Relaxed structures: Mg3Sn

In Mg3Sn, a fraction x of the Sn atoms was replaced by Al. Every composition used one cell of 8 atoms with 2 of these sites, and the atoms and the lattice relaxed.

Mg3Al (P63/mmc), relaxed in PBE:
{"group": "P6_3/mmc", "cell": {"a": 6.158, "c": 5.117}, "sites": [["Al", "2d", "1/3", "2/3", 0.75], ["Mg", "6h", 0.1691, 0.3382, 0.25]]}
